LaNbGe3 (P63/mmc)

LaNbGe3 was built from LaCrGe3 (P63/mmc) by replacing Cr by Nb.

Structure relaxed by PBEsol in the program Quantum ESPRESSO. Relaxed separately: the machine-learned potential SevenNet-0.

Computing times, on virtual CPUs of a shared Intel Xeon server
Method | k-points | One run
PBEsol (Quantum ESPRESSO) | 6×6×5 | 74 s on 6 CPUs
r2SCAN (VASP) | 6×6×5 | not given
SevenNet-0 | n/a | under 1 s on 1 CPU
One run is the wall time to compute the 10-atom cell from scratch, at fixed geometry with those k-points, plus any analysis of its bands, orbitals and charges, which differs between methods.

The density of states is a broadened average over interpolated bands, and can be 20% or more from the value at the Fermi level itself.

The crystal is hexagonal (P63/mmc). Its primitive cell in POSCAR format:
LaNbGe3
1.0
6.3558 0 0
-3.1779 5.5043 0
0 0 5.777
Nb Ge La
2 6 2
Direct
0 0 0
0 0 0.5
0.8 0.6 0.75
0.4 0.2 0.75
0.8 0.2 0.75
0.2 0.4 0.25
0.6 0.8 0.25
0.2 0.8 0.25
0.6667 0.3333 0.25
0.3333 0.6667 0.75

Property | Method and value
Formation energy (eV/atom) | PBEsol gives −0.671, SevenNet-0 gives −0.666
Volume per atom (Å³) | PBEsol gives 20.21, SevenNet-0 gives 21.04
Bulk modulus (GPa) | SevenNet-0 gives 95
Density of states within 0.4 eV of E_F (states/eV per atom) | PBEsol gives 0.41
Shear modulus (GPa) | SevenNet-0 gives 28
Debye temperature from elasticity (K) | SevenNet-0 gives 242

It has no band gap in PBEsol, and the states at the Fermi level are mainly Nb d and Ge p. Local-orbital PBEsol in the program CP2K disagrees on the shear modulus, giving 66 GPa. PBEsol in the program GPAW has no result, as it didn't converge within the allowed steps. LDA in the program GPAW has no result, as it didn't converge within the allowed steps.

At 0 K, local-orbital PBEsol in the program CP2K finds no imaginary vibration at the zone centre.